Relaxed structures: WMoP2Cl2

In WMoP2Cl2, every Mo atom was replaced by Ti, V, Cr or Ru. Each began in the structure of WMoP2Cl2, and the atoms and the lattice relaxed within its symmetry.

WMoP2Cl2 (P-6m2), unstable to distortion according to a learned potential, relaxed in rev-vdW-DF2 (VASP):
{"group": "P-6m2", "cell": {"a": 3.027, "c": 13.101}, "sites": [["Cl", "2g", 0, 0, 0.1402], ["Mo", "1b", 0, 0, 0.5], ["P", "2i", "2/3", "1/3", 0.3657], ["W", "1e", "2/3", "1/3", 0]]}

WVP2Cl2 (P-6m2), unstable to distortion according to a learned potential, relaxed in rev-vdW-DF2 (VASP):
{"group": "P-6m2", "cell": {"a": 2.952, "c": 13.254}, "sites": [["Cl", "2g", 0, 0, 0.1408], ["P", "2i", "2/3", "1/3", 0.3668], ["V", "1b", 0, 0, 0.5], ["W", "1e", "2/3", "1/3", 0]]}

WVP2Cl2 (P-6m2), held on the lattice of WMoP2Cl2, relaxed in rev-vdW-DF2 (VASP):
{"group": "P-6m2", "cell": {"a": 3.027, "c": 13.101}, "sites": [["Cl", "2g", 0, 0, 0.1407], ["P", "2i", "2/3", "1/3", 0.3707], ["V", "1b", 0, 0, 0.5], ["W", "1e", "2/3", "1/3", 0]]}
